Computed properties of Zr6CuSi2 (P-62m)

This crystal was built from Zr6PtSi2 (P-62m) by replacing Pt by Cu.

The geometry is from r2SCAN (500 eV cutoff) under symmetry constraints. Values from the hybrid HSE06 follow a separate relaxation.

Computing times, on virtual CPUs of a shared AMD EPYC server
Method | k-points | One run
r2SCAN | 5×5×9 | 50 s on 1 CPU
HSE06 | 5×5×9 | 60 s on 6 CPUs
One run is the wall time to compute the 9-atom cell from scratch, at fixed geometry with those k-points, plus any analysis of its bands, orbitals and charges, which differs between methods.

The resistivity is only the part that phonons cause in a perfect, ordered crystal, by the Boltzmann equation with harmonic phonons and no thermal expansion. In tests, half of 74 compounds measured 1.1 to 2 times r2SCAN's value, or 1.2 to 2.1 times PBEsol's, in part from their defects. A quarter measured more, carbides often several times as much, and a few about a third less than was computed. With a mean free path under about 3 nm a real metal's resistivity begins to saturate. That is left out, and may be why PBEsol puts titanium's and vanadium's about 25% high. Vanadium's is 60% high in r2SCAN, which makes its coupling too strong. The mean over directions is the inverse of the mean conductivity, and is near a polycrystal's value. HSE06 tends to make a metal's bands too wide and its moments too large, so a GGA is often nearer to measurement.

Property | Method and value
Formation energy (eV/atom) | r2SCAN gives −0.521, HSE06 gives −0.510
Volume per atom (Å³) | r2SCAN gives 19.62, HSE06 gives 19.55
Resistivity from phonons at 300 K (mean over directions), in μΩ cm | r2SCAN gives 89.3

It has no band gap in r2SCAN, and the states at the Fermi level are mainly Zr d. It has none in HSE06 either.

At 0 K, r2SCAN finds no imaginary vibration in a supercell of 144 atoms.

The crystal is hexagonal (P-62m). Its primitive cell in extended XYZ format, in Å:
9
Lattice="7.4783 0 0 -3.7391 6.4764 0 0 0 3.6457" pbc="T T T"
Si 3.739 2.159 1.823
Si 0 4.318 1.823
Zr -2.204 3.817 0
Zr 4.408 0 0
Zr 1.535 2.659 0
Zr -0.963 1.668 1.823
Zr 1.926 0 1.823
Zr 2.776 4.808 1.823
Cu 0 0 0